Pb2Ti4O9Cl2 (C2/m)

This crystal was derived from Pb2Ti4O9F2 (C2/m) by replacing F by Cl.

Method
The geometry is from r2SCAN (VASP, 520 eV cutoff) under symmetry constraints. Single-point runs followed with the hybrid HSEsol (VASP). Values from PBEsol (GPAW) follow a separate relaxation.

Computing times, on virtual CPUs of a shared Intel Xeon server
Method | k-points | One run
r2SCAN (VASP) | 5×5×5 | not given
PBEsol (GPAW) | 5×5×5 | 11 min on 8 CPUs
HSEsol (VASP) | 3×3×3 | not given
One run is the wall time to compute the 17-atom cell from scratch, at fixed geometry with those k-points, plus any analysis of its bands, orbitals and charges, which differs between methods.

The cell's proportions changed by 30% as it relaxed. Spin-orbit coupling is left out of the properties listed below, though the crystal holds Pb.

Structure
The crystal is monoclinic (C2/m). Its primitive cell in POSCAR format:
Pb2Ti4O9Cl2
1.0
0 0 -3.7071
-5.5085 -6.6188 1.8536
-5.2044 6.2165 1.8536
O Cl Ti Pb
9 2 4 2
Direct
0.1973 0.1418 0.2528
0.8027 0.8582 0.7472
0.8558 0.282 0.4296
0.1442 0.718 0.5704
0.5 0 0
0.4586 0.551 0.3661
0.5414 0.449 0.6339
0.6023 0.8991 0.3055
0.3977 0.1009 0.6945
0.7162 0.3568 0.0757
0.2838 0.6432 0.9243
0.6502 0.0758 0.2247
0.3498 0.9242 0.7753
0.6265 0.655 0.5981
0.3735 0.345 0.4019
0.0342 0.2911 0.7772
0.9658 0.7089 0.2228

Stability
At 0 K, the machine-learned potential SevenNet-0 finds no imaginary vibration in a supercell of 34 atoms.

Properties
Method | Band gap (eV) | Formation energy (eV/atom) | Volume per atom (Å³) | Harmonic-mean electron mass (m_e)
r2SCAN | 2.29 | −2.696 | 14.98 | 3.870
HSEsol | 3.18 | n/a | n/a | n/a
PBEsol | 2.01 | −2.469 | 14.48 | n/a

In r2SCAN the gap is nearly direct; the valence edge is mainly O p and Cl p; the conduction edge is mainly Ti d. The machine-learned potential SevenNet-0 disagrees on the volume per atom, giving 16.17 Å³. AM05+U in the program VASP has no result, as its relaxation didn't settle in 14 steps.